Computed properties of MnIrGe2 (P6/mmm)

MnIrGe2 was built from MnCoGe2 (P6/mmm; itself made from FeGe by substitution) by replacing Co by Ir.

PBEsol: plane-wave DFT, gave the structure
MACE-MPA-0: machine-learned potential, relaxed for itself
r2SCAN: meta-GGA DFT, at the PBEsol geometry

Computing times, on virtual CPUs of a shared Intel Xeon (Granite Rapids) server
Method | k-points | One run
PBEsol | 7×7×4 | 92 s on 2 CPUs
r2SCAN | 7×7×4 | 3.7 min on 2 CPUs
MACE-MPA-0 | n/a | under 1 s on 1 CPU
One run is the wall time to compute the 12-atom cell from scratch, at fixed geometry with those k-points, plus any analysis of its bands, orbitals and charges, which differs between methods.

A machine-learned potential finds that this structure, once disturbed, distorts and gains at least 81 meV per atom. The formation energy's elemental references include antiferromagnetic fcc Mn. The spins were started parallel, and another order may lie lower.

The crystal is hexagonal (P6/mmm). Its primitive cell in POSCAR format:
MnIrGe2
1.0
5.2701 0 0
-2.6351 4.5641 0
0 0 7.9051
Mn Ir Ge
3 3 6
Direct
0.5 0 0.5
0.5 0.5 0.5
0 0.5 0.5
0.5 0 0
0.5 0.5 0
0 0.5 0
0 0 0
0.3333 0.6667 0.2569
0.6667 0.3333 0.2569
0 0 0.5
0.3333 0.6667 0.7431
0.6667 0.3333 0.7431

At 0 K, MACE-MPA-0 finds it unstable, with imaginary vibration at the zone centre (down to 108i cm⁻¹).

Property | Method and value
Formation energy (eV/atom) | PBEsol gives −0.079, MACE-MPA-0 gives −0.073
Spin moment per atom (μB) | PBEsol gives 0.43, r2SCAN gives 0.50
Volume per atom (Å³) | PBEsol gives 15.85, MACE-MPA-0 gives 16.27
Bulk modulus (GPa) | MACE-MPA-0 gives 136

It has no band gap in PBEsol, and the states at the Fermi level are mainly Mn d and Ir d.